Relaxed structures: CsMgBr3

One point defect at a time was put into CsMgBr3: Mg vacancy; Cs vacancy; Br interstitial. The perfect cell has 30 atoms. Its lattice was held, and the atoms relaxed.

CsMgBr3 (P63/mmc), relaxed in GAM (VASP):
{"group": "P6_3/mmc", "cell": {"a": 7.837, "c": 6.672}, "sites": [["Br", "6h", 0.1584, 0.3167, 0.75], ["Cs", "2c", "1/3", "2/3", 0.25], ["Mg", "2a", 0, 0, 0]]}

A neutral Mg vacancy in CsMgBr3 (P63/mmc), 30-atom cell, spin-polarized, relaxed in r2SCAN (our DFT code):
{"group": "R-3", "cell": {"a": 13.294, "c": 19.567}, "sites": [["Br", "18f", 0.0008, 0.8415, 0.7478], ["Br", "18f", 0.0013, 0.8361, 0.4151], ["Br", "18f", 0.0015, 0.1596, 0.9159], ["Cs", "18f", 0.0006, 0.6718, 0.5809], ["Mg", "3a", 0, 0, 0], ["Mg", "6c", 0, 0, 0.169], ["Mg", "6c", 0, 0, 0.3419]]}

A neutral Mg vacancy in CsMgBr3 (P63/mmc), 30-atom cell, spin-polarized, relaxed in PBEsol (our DFT code):
{"group": "R-3", "cell": {"a": 13.079, "c": 19.413}, "sites": [["Br", "18f", 0.0008, 0.8395, 0.7482], ["Br", "18f", 0.001, 0.8333, 0.4145], ["Br", "18f", 0.0016, 0.1618, 0.916], ["Cs", "18f", 0.0005, 0.3275, 0.4185], ["Mg", "3a", 0, 0, 0], ["Mg", "6c", 0, 0, 0.1688], ["Mg", "6c", 0, 0, 0.342]]}

A neutral Mg vacancy in CsMgBr3 (P63/mmc), 30-atom cell, spin-polarized, relaxed in GAM (VASP):
{"group": "R-3", "cell": {"a": 13.574, "c": 20.016}, "sites": [["Br", "18f", 0.0011, 0.8349, 0.4123], ["Br", "18f", 0.0013, 0.8429, 0.7488], ["Br", "18f", 0.0026, 0.1589, 0.9161], ["Cs", "18f", 0.0006, 0.6733, 0.5796], ["Mg", "3a", 0, 0, 0], ["Mg", "6c", 0, 0, 0.1689], ["Mg", "6c", 0, 0, 0.3435]]}

A neutral Cs vacancy in CsMgBr3 (P63/mmc), 30-atom cell, relaxed in r2SCAN (our DFT code):
{"group": "R32", "cell": {"a": 13.294, "c": 19.567}, "sites": [["Br", "9d", 0, 0.5068, 0], ["Br", "9e", 0, 0.827, 0.5], ["Br", "18f", 0.0008, 0.8251, 0.1683], ["Br", "18f", 0.0015, 0.5086, 0.3328], ["Cs", "6c", 0, 0, 0.3328], ["Cs", "9e", 0, 0.3361, 0.5], ["Mg", "18f", 0.0001, 0.6684, 0.9167]]}

A neutral Cs vacancy in CsMgBr3 (P63/mmc), 30-atom cell, relaxed in PBEsol (our DFT code):
{"group": "R32", "cell": {"a": 13.079, "c": 19.413}, "sites": [["Br", "9d", 0, 0.5048, 0], ["Br", "9e", 0, 0.8288, 0.5], ["Br", "18f", 0.0006, 0.8274, 0.1682], ["Br", "18f", 0.0018, 0.5065, 0.3327], ["Cs", "6c", 0, 0, 0.3329], ["Cs", "9e", 0, 0.3359, 0.5], ["Mg", "18f", 0.0003, 0.6685, 0.9167]]}

A neutral Cs vacancy in CsMgBr3 (P63/mmc), 30-atom cell, relaxed in GAM (VASP):
{"group": "R32", "cell": {"a": 13.574, "c": 20.016}, "sites": [["Br", "9d", 0, 0.508, 0], ["Br", "9e", 0, 0.8258, 0.5], ["Br", "18f", 0.001, 0.8241, 0.1684], ["Br", "18f", 0.0016, 0.5098, 0.3327], ["Cs", "6c", 0, 0, 0.333], ["Cs", "9e", 0, 0.3365, 0.5], ["Mg", "18f", 0.0003, 0.6693, 0.9166]]}

A neutral Br interstitial in CsMgBr3 (P63/mmc), 30-atom cell, spin-polarized, relaxed in r2SCAN (our DFT code):
31
Lattice="7.6753 0 6.5224 -3.8376 6.647 6.5224 -3.8376 -6.647 6.5224" pbc="T T T"
Mg 0.089 -0.054 3.173
Br 1.896 1.064 4.648
Br 0.123 -2.155 4.802
Br -1.763 1.038 4.858
Mg 0.155 0.079 6.377
Cs -0.084 -4.547 7.666
Br 2.124 -0.838 7.786
Br -1.691 -1.025 7.995
Br -1.973 5.517 8.019
Br -3.798 -4.544 8.105
Cs -3.798 2.18 8.106
Br 0.119 2.165 8.092
Br 5.89 -1.13 8.191
Cs 4.002 2.101 8.545
Mg 0.174 0.007 9.594
Br 0.834 -2.457 10.226
Cs -4.006 -2.26 11.185
Br -1.755 0.869 11.275
Br -5.832 1.038 11.353
Cs 0.04 4.405 11.366
Br 3.795 4.492 11.409
Cs 4.086 -2.26 11.55
Br 1.835 0.869 11.459
Br 2.021 -5.584 11.562
Br -0.752 -2.458 12.505
Mg 3.828 6.593 13.037
Mg -0.094 0.006 13.139
Br -0.039 2.165 14.641
Br 1.772 -1.025 14.738
Br -2.043 -0.839 14.947
Mg -0.075 0.078 16.356

A neutral Br interstitial in CsMgBr3 (P63/mmc), 30-atom cell, spin-polarized, relaxed in PBEsol (our DFT code):
31
Lattice="7.5511 0 6.471 -3.7755 6.5394 6.471 -3.7755 -6.5394 6.471" pbc="T T T"
Mg 0.082 -0.057 3.15
Br 1.887 1.054 4.619
Br 0.116 -2.151 4.771
Br -1.766 1.029 4.812
Mg 0.142 0.072 6.329
Cs -0.084 -4.476 7.618
Br 2.111 -0.846 7.728
Br -1.697 -1.018 7.935
Br -3.737 -4.445 8.041
Cs -3.737 2.15 8.042
Br 0.115 2.156 8.02
Br -1.918 5.408 7.961
Br 5.771 -1.131 8.122
Cs 3.938 2.067 8.467
Mg 0.161 0.018 9.527
Br 0.843 -2.42 10.137
Cs -3.946 -2.228 11.085
Br -1.753 0.886 11.184
Br -5.708 1.029 11.271
Cs 0.039 4.34 11.277
Br 3.738 4.388 11.312
Br 1.832 0.886 11.37
Br 1.966 -5.486 11.463
Cs 4.026 -2.228 11.474
Br -0.756 -2.421 12.41
Mg 3.771 6.483 12.933
Mg -0.081 0.017 13.027
Br -0.038 2.155 14.533
Br 1.777 -1.018 14.621
Br -2.03 -0.851 14.823
Mg -0.064 0.071 16.224

A neutral Br interstitial in CsMgBr3 (P63/mmc), 30-atom cell, spin-polarized, relaxed in GAM (VASP):
31
Lattice="7.8369 0 6.6719 -3.9185 6.787 6.6719 -3.9185 -6.787 6.6719" pbc="T T T"
Mg 0.107 -0.069 3.245
Br 1.919 1.073 4.75
Br 0.124 -2.193 4.911
Br -1.785 1.057 4.976
Mg 0.162 0.093 6.522
Cs -0.091 -4.64 7.832
Br 2.16 -0.84 7.944
Br -1.715 -1.034 8.176
Br -2.027 5.639 8.189
Br -3.877 -4.658 8.291
Cs -3.877 2.224 8.292
Br 0.114 2.194 8.298
Br 6.028 -1.148 8.392
Cs 4.092 2.146 8.749
Mg 0.171 0.007 9.815
Br 0.853 -2.498 10.445
Cs -4.081 -2.303 11.415
Br -1.778 0.876 11.541
Br -5.97 1.056 11.606
Cs 0.041 4.487 11.627
Br 1.862 0.875 11.712
Br 3.876 4.594 11.671
Br 2.082 -5.714 11.833
Cs 4.163 -2.302 11.84
Br -0.773 -2.497 12.811
Mg 3.895 6.719 13.337
Mg -0.087 0.008 13.439
Br -0.031 2.194 14.956
Br 1.796 -1.034 15.078
Br -2.079 -0.838 15.31
Mg -0.081 0.091 16.732
